Trigonal Cd2Zn2Te3Se from first principles

Cd2Zn2Te3Se was modelled from MnZnTe2 (R3m) by replacing Mn by Cd, then replacing 25% of the Te by Se in an ordered pattern. Its cell repeats the parent's along one axis only, so it is a superlattice, whose gap and energy can be far from those of a well-mixed alloy.

The geometry is from LDA (our DFT code, 420 eV cutoff) under symmetry constraints. Single-point runs followed with the hybrid HSE06 (VASP) and r2SCAN (VASP). Values from the machine-learned potential MACE-MPA-0+D3(BJ) follow a separate relaxation.

Computing times, on virtual CPUs of a shared Intel Xeon (Granite Rapids) server
Method | k-points | One run
LDA (our DFT code) | 4×4×4 | 67 s on 1 CPU
r2SCAN (VASP) | 4×4×4 | not given
HSE06 (VASP) | 2×2×2 | not given
MACE-MPA-0+D3(BJ) | n/a | under 1 s on 1 CPU
One run is the wall time to compute the 8-atom cell from scratch, at fixed geometry with those k-points, plus any analysis of its bands, orbitals and charges, which differs between methods.

Spin-orbit coupling is left out of the properties listed below, though the crystal holds Te.

The crystal is trigonal (R3m). Its primitive cell in extended XYZ format, in Å:
8
Lattice="2.1617 -3.7442 0 4.3234 0 0 -2.1617 -1.2481 14.1112" pbc="T T T"
Cd 0 -2.496 7.236
Cd 2.162 -1.248 14.104
Zn 2.162 -1.248 3.554
Zn 2.162 -3.744 10.422
Se 0 -2.496 9.825
Te 2.162 -3.744 2.742
Te 2.162 -1.248 6.136
Te 2.162 -3.744 13.009

At 0 K, LDA finds no imaginary vibration at the zone centre.

Property | Method and value
Band gap (eV) | LDA gives 0.19, HSE06 gives 1.37, r2SCAN gives 0.76
Formation energy (eV/atom) | LDA gives −0.361, MACE-MPA-0+D3(BJ) gives −0.380
Volume per atom (Å³) | LDA gives 28.55, MACE-MPA-0+D3(BJ) gives 30.28
Bulk modulus (GPa) | LDA gives 51, MACE-MPA-0+D3(BJ) gives 45
Harmonic-mean electron mass (m_e) | r2SCAN gives 0.132
Harmonic-mean hole mass (m_e) | r2SCAN gives 0.22
Shear modulus (GPa) | LDA gives 19, MACE-MPA-0+D3(BJ) gives 15

The LDA gap is so narrow that the bands may be crossed or inverted.